Relaxed structures: Cd2Zn2Se3Te

In Cd2Zn2Se3Te, every Cd atom was replaced by Be, Mg, Hg or Pb. Each began in the structure of Cd2Zn2Se3Te, and the atoms and the lattice relaxed within its symmetry.

Cd2Zn2Se3Te (R3m), relaxed in r2SCAN+rVV10 (our DFT code):
{"group": "R3m", "cell": {"a": 4.226, "c": 41.614}, "sites": [["Cd", "3a", 0, 0, 0.7511], ["Cd", "3a", 0, 0, 0.998], ["Se", "3a", 0, 0, 0.4406], ["Se", "3a", 0, 0, 0.6879], ["Se", "3a", 0, 0, 0.9345], ["Te", "3a", 0, 0, 0.1878], ["Zn", "3a", 0, 0, 0.251], ["Zn", "3a", 0, 0, 0.4991]]}

Cd2Zn2Se3Te (R3m), relaxed in LDA (CP2K):
{"group": "R3m", "cell": {"a": 4.185, "c": 41.179}, "sites": [["Cd", "3a", 0, 0, 0.751], ["Cd", "3a", 0, 0, 0.998], ["Se", "3a", 0, 0, 0.4406], ["Se", "3a", 0, 0, 0.6878], ["Se", "3a", 0, 0, 0.9345], ["Te", "3a", 0, 0, 0.1878], ["Zn", "3a", 0, 0, 0.2512], ["Zn", "3a", 0, 0, 0.4992]]}

Be2Zn2Se3Te (R3m), relaxed in PBEsol (our DFT code):
{"group": "R3m", "cell": {"a": 3.889, "c": 38.343}, "sites": [["Be", "3a", 0, 0, 0.2544], ["Be", "3a", 0, 0, 0.9962], ["Se", "3a", 0, 0, 0.0537], ["Se", "3a", 0, 0, 0.3123], ["Se", "3a", 0, 0, 0.5708], ["Te", "3a", 0, 0, 0.8111], ["Zn", "3a", 0, 0, 0.5079], ["Zn", "3a", 0, 0, 0.7435]]}

Be2Zn2Se3Te (R3m), relaxed in r2SCAN+rVV10 (our DFT code):
{"group": "R3m", "cell": {"a": 3.902, "c": 38.464}, "sites": [["Be", "3a", 0, 0, 0.2545], ["Be", "3a", 0, 0, 0.9964], ["Se", "3a", 0, 0, 0.0539], ["Se", "3a", 0, 0, 0.3123], ["Se", "3a", 0, 0, 0.5705], ["Te", "3a", 0, 0, 0.8111], ["Zn", "3a", 0, 0, 0.5078], ["Zn", "3a", 0, 0, 0.7436]]}

Be2Zn2Se3Te (R3m), relaxed in HSE06 (our DFT code):
{"group": "R3m", "cell": {"a": 3.918, "c": 38.709}, "sites": [["Be", "3a", 0, 0, 0.0038], ["Be", "3a", 0, 0, 0.7452], ["Se", "3a", 0, 0, 0.429], ["Se", "3a", 0, 0, 0.6878], ["Se", "3a", 0, 0, 0.9467], ["Te", "3a", 0, 0, 0.1889], ["Zn", "3a", 0, 0, 0.2567], ["Zn", "3a", 0, 0, 0.492]]}

Mg2Zn2Se3Te (R3m), relaxed in r2SCAN (our DFT code):
{"group": "R3m", "cell": {"a": 4.19, "c": 40.993}, "sites": [["Mg", "3a", 0, 0, 0.0001], ["Mg", "3a", 0, 0, 0.2495], ["Se", "3a", 0, 0, 0.0631], ["Se", "3a", 0, 0, 0.3124], ["Se", "3a", 0, 0, 0.5622], ["Te", "3a", 0, 0, 0.8123], ["Zn", "3a", 0, 0, 0.5024], ["Zn", "3a", 0, 0, 0.7479]]}

Mg2Zn2Se3Te (R3m), relaxed in PBEsol (our DFT code):
{"group": "R3m", "cell": {"a": 4.171, "c": 40.838}, "sites": [["Mg", "3a", 0, 0, 0.7506], ["Mg", "3a", 0, 0, 0.9996], ["Se", "3a", 0, 0, 0.4382], ["Se", "3a", 0, 0, 0.6876], ["Se", "3a", 0, 0, 0.9364], ["Te", "3a", 0, 0, 0.1877], ["Zn", "3a", 0, 0, 0.252], ["Zn", "3a", 0, 0, 0.4979]]}

Mg2Zn2Se3Te (R3m), relaxed in r2SCAN+rVV10 (our DFT code):
{"group": "R3m", "cell": {"a": 4.173, "c": 40.835}, "sites": [["Mg", "3a", 0, 0, 0.0002], ["Mg", "3a", 0, 0, 0.2495], ["Se", "3a", 0, 0, 0.0632], ["Se", "3a", 0, 0, 0.3124], ["Se", "3a", 0, 0, 0.5622], ["Te", "3a", 0, 0, 0.8123], ["Zn", "3a", 0, 0, 0.5023], ["Zn", "3a", 0, 0, 0.7479]]}

Mg2Zn2Se3Te (R3m), relaxed in HSE06 (our DFT code):
{"group": "R3m", "cell": {"a": 4.204, "c": 41.125}, "sites": [["Mg", "3a", 0, 0, 0], ["Mg", "3a", 0, 0, 0.7503], ["Se", "3a", 0, 0, 0.4375], ["Se", "3a", 0, 0, 0.6876], ["Se", "3a", 0, 0, 0.9372], ["Te", "3a", 0, 0, 0.1877], ["Zn", "3a", 0, 0, 0.2523], ["Zn", "3a", 0, 0, 0.4975]]}

Hg2Zn2Se3Te (R3m), relaxed in PBEsol (our DFT code):
{"group": "R3m", "cell": {"a": 4.236, "c": 41.633}, "sites": [["Hg", "3a", 0, 0, 0.0025], ["Hg", "3a", 0, 0, 0.2489], ["Se", "3a", 0, 0, 0.066], ["Se", "3a", 0, 0, 0.312], ["Se", "3a", 0, 0, 0.5588], ["Te", "3a", 0, 0, 0.8122], ["Zn", "3a", 0, 0, 0.5005], ["Zn", "3a", 0, 0, 0.749]]}

Hg2Zn2Se3Te (R3m), relaxed in r2SCAN+rVV10 (our DFT code):
{"group": "R3m", "cell": {"a": 4.239, "c": 41.786}, "sites": [["Hg", "3a", 0, 0, 0.7511], ["Hg", "3a", 0, 0, 0.9973], ["Se", "3a", 0, 0, 0.4414], ["Se", "3a", 0, 0, 0.688], ["Se", "3a", 0, 0, 0.9339], ["Te", "3a", 0, 0, 0.1879], ["Zn", "3a", 0, 0, 0.2509], ["Zn", "3a", 0, 0, 0.4995]]}

Hg2Zn2Se3Te (R3m), relaxed in HSE06 (our DFT code):
{"group": "R3m", "cell": {"a": 4.279, "c": 42.012}, "sites": [["Hg", "3a", 0, 0, 0.0021], ["Hg", "3a", 0, 0, 0.2489], ["Se", "3a", 0, 0, 0.0656], ["Se", "3a", 0, 0, 0.3121], ["Se", "3a", 0, 0, 0.5593], ["Te", "3a", 0, 0, 0.8123], ["Zn", "3a", 0, 0, 0.5008], ["Zn", "3a", 0, 0, 0.7489]]}

Pb2Zn2Se3Te (R3m), unstable to distortion according to a learned potential, relaxed in PBEsol (our DFT code):
{"group": "R3m", "cell": {"a": 4.191, "c": 48.271}, "sites": [["Pb", "3a", 0, 0, 0.7546], ["Pb", "3a", 0, 0, 0.9915], ["Se", "3a", 0, 0, 0.4523], ["Se", "3a", 0, 0, 0.6897], ["Se", "3a", 0, 0, 0.9247], ["Te", "3a", 0, 0, 0.1886], ["Zn", "3a", 0, 0, 0.2444], ["Zn", "3a", 0, 0, 0.5041]]}

Pb2Zn2Se3Te (R3m), unstable to distortion according to a learned potential, relaxed in r2SCAN+rVV10 (our DFT code):
{"group": "R3m", "cell": {"a": 4.187, "c": 48.75}, "sites": [["Pb", "3a", 0, 0, 0.755], ["Pb", "3a", 0, 0, 0.9914], ["Se", "3a", 0, 0, 0.4526], ["Se", "3a", 0, 0, 0.6895], ["Se", "3a", 0, 0, 0.9244], ["Te", "3a", 0, 0, 0.1886], ["Zn", "3a", 0, 0, 0.2442], ["Zn", "3a", 0, 0, 0.5042]]}

Pb2Zn2Se3Te (R3m), unstable to distortion according to a learned potential, relaxed in HSE06 (our DFT code):
{"group": "R3m", "cell": {"a": 4.249, "c": 49.041}, "sites": [["Pb", "3a", 0, 0, 0.0079], ["Pb", "3a", 0, 0, 0.2446], ["Se", "3a", 0, 0, 0.0756], ["Se", "3a", 0, 0, 0.3108], ["Se", "3a", 0, 0, 0.5481], ["Te", "3a", 0, 0, 0.8117], ["Zn", "3a", 0, 0, 0.4957], ["Zn", "3a", 0, 0, 0.7556]]}

Pb2Zn2Se3Te (R3m), unstable to distortion according to a learned potential, relaxed in LDA (CP2K):
{"group": "R3m", "cell": {"a": 4.129, "c": 47.914}, "sites": [["Pb", "3a", 0, 0, 0.0083], ["Pb", "3a", 0, 0, 0.2456], ["Se", "3a", 0, 0, 0.0749], ["Se", "3a", 0, 0, 0.3104], ["Se", "3a", 0, 0, 0.548], ["Te", "3a", 0, 0, 0.8112], ["Zn", "3a", 0, 0, 0.4963], ["Zn", "3a", 0, 0, 0.7553]]}

Pb2Zn2Se3Te (R3m), held on the lattice of Cd2Zn2Se3Te, relaxed in r2SCAN (our DFT code):
{"group": "R3m", "cell": {"a": 4.249, "c": 41.806}, "sites": [["Pb", "3a", 0, 0, 0.0103], ["Pb", "3a", 0, 0, 0.2457], ["Se", "3a", 0, 0, 0.0788], ["Se", "3a", 0, 0, 0.3124], ["Se", "3a", 0, 0, 0.5484], ["Te", "3a", 0, 0, 0.8116], ["Zn", "3a", 0, 0, 0.4921], ["Zn", "3a", 0, 0, 0.7507]]}

Pb2Zn2Se3Te (R3m), held on the lattice of Cd2Zn2Se3Te, relaxed in PBEsol (our DFT code):
{"group": "R3m", "cell": {"a": 4.217, "c": 41.462}, "sites": [["Pb", "3a", 0, 0, 0.754], ["Pb", "3a", 0, 0, 0.9884], ["Se", "3a", 0, 0, 0.4519], ["Se", "3a", 0, 0, 0.6872], ["Se", "3a", 0, 0, 0.9195], ["Te", "3a", 0, 0, 0.1894], ["Zn", "3a", 0, 0, 0.2512], ["Zn", "3a", 0, 0, 0.5085]]}

Pb2Zn2Se3Te (R3m), held on the lattice of Cd2Zn2Se3Te, relaxed in r2SCAN+rVV10 (our DFT code):
{"group": "R3m", "cell": {"a": 4.226, "c": 41.614}, "sites": [["Pb", "3a", 0, 0, 0.0108], ["Pb", "3a", 0, 0, 0.2458], ["Se", "3a", 0, 0, 0.0794], ["Se", "3a", 0, 0, 0.3125], ["Se", "3a", 0, 0, 0.5482], ["Te", "3a", 0, 0, 0.8114], ["Zn", "3a", 0, 0, 0.4918], ["Zn", "3a", 0, 0, 0.7501]]}

Pb2Zn2Se3Te (R3m), held on the lattice of Cd2Zn2Se3Te, relaxed in HSE06 (our DFT code):
{"group": "R3m", "cell": {"a": 4.266, "c": 41.921}, "sites": [["Pb", "3a", 0, 0, 0.0098], ["Pb", "3a", 0, 0, 0.2455], ["Se", "3a", 0, 0, 0.0782], ["Se", "3a", 0, 0, 0.3124], ["Se", "3a", 0, 0, 0.5489], ["Te", "3a", 0, 0, 0.8118], ["Zn", "3a", 0, 0, 0.4924], ["Zn", "3a", 0, 0, 0.751]]}
